Relaxed structures: SnSi7

Biaxial strain was applied to SnSi7 in the (001) plane. Positive strain is tensile. Indices refer to the conventional cell of the ordered crystal (Pm). On the hexagonal axes of the simpler crystal in which Si and Sn aren't told apart, (001) is of the type {10-10}. The atoms and the rest of the lattice relaxed, so that the only stress is the imposed one.

SnSi7 (Pm), -1% biaxial strain in the (001) plane, relaxed in PBEsol (GPAW):
{"group": "Pm", "cell": {"a": 6.417, "b": 3.877, "c": 6.843, "beta": 90.03}, "sites": [["Si", "1a", 0.0711, 0, 0.6847], ["Si", "1a", 0.4392, 0, 0.672], ["Si", "1a", 0.5369, 0, 0.3361], ["Si", "1b", 0.0741, 0.5, 0.1442], ["Si", "1b", 0.4378, 0.5, 0.1608], ["Si", "1b", 0.5685, 0.5, 0.834], ["Si", "1b", 0.938, 0.5, 0.8319], ["Sn", "1a", 0.9345, 0, 0.3361]]}

SnSi7 (Pm), -0.5% biaxial strain in the (001) plane, relaxed in PBEsol (GPAW):
{"group": "Pm", "cell": {"a": 6.45, "b": 3.897, "c": 6.824, "beta": 90.02}, "sites": [["Si", "1a", 0.0712, 0, 0.6852], ["Si", "1a", 0.4389, 0, 0.6724], ["Si", "1a", 0.5372, 0, 0.3357], ["Si", "1b", 0.0744, 0.5, 0.1448], ["Si", "1b", 0.4374, 0.5, 0.161], ["Si", "1b", 0.5687, 0.5, 0.8336], ["Si", "1b", 0.938, 0.5, 0.8318], ["Sn", "1a", 0.9341, 0, 0.3356]]}

SnSi7 (Pm), +0.5% biaxial strain in the (001) plane, relaxed in PBEsol (GPAW):
{"group": "Pm", "cell": {"a": 6.514, "b": 3.936, "c": 6.783, "beta": 90.01}, "sites": [["Si", "1a", 0.0715, 0, 0.6861], ["Si", "1a", 0.4382, 0, 0.6729], ["Si", "1a", 0.538, 0, 0.3347], ["Si", "1b", 0.0748, 0.5, 0.1464], ["Si", "1b", 0.4366, 0.5, 0.1617], ["Si", "1b", 0.5693, 0.5, 0.8325], ["Si", "1b", 0.9381, 0.5, 0.8313], ["Sn", "1a", 0.9335, 0, 0.3344]]}

SnSi7 (Pm), +1% biaxial strain in the (001) plane, relaxed in PBEsol (GPAW):
{"group": "Pm", "cell": {"a": 6.547, "b": 3.955, "c": 6.765, "beta": 90.0}, "sites": [["Si", "1a", 0.0716, 0, 0.3135], ["Si", "1a", 0.4379, 0, 0.3267], ["Si", "1a", 0.5384, 0, 0.6657], ["Si", "1b", 0.0751, 0.5, 0.853], ["Si", "1b", 0.4363, 0.5, 0.838], ["Si", "1b", 0.5695, 0.5, 0.1679], ["Si", "1b", 0.938, 0.5, 0.1689], ["Sn", "1a", 0.9333, 0, 0.6663]]}

SnSi7 (Pm), +1% biaxial strain in the (001) plane, other dimensions held, relaxed in PBEsol (GPAW):
{"group": "Pm", "cell": {"a": 6.547, "b": 3.955, "c": 6.805, "beta": 90.02}, "sites": [["Si", "1a", 0.0714, 0, 0.686], ["Si", "1a", 0.438, 0, 0.6729], ["Si", "1a", 0.5383, 0, 0.3345], ["Si", "1b", 0.0748, 0.5, 0.1467], ["Si", "1b", 0.4363, 0.5, 0.1619], ["Si", "1b", 0.5692, 0.5, 0.8325], ["Si", "1b", 0.9382, 0.5, 0.8314], ["Sn", "1a", 0.9337, 0, 0.334]]}
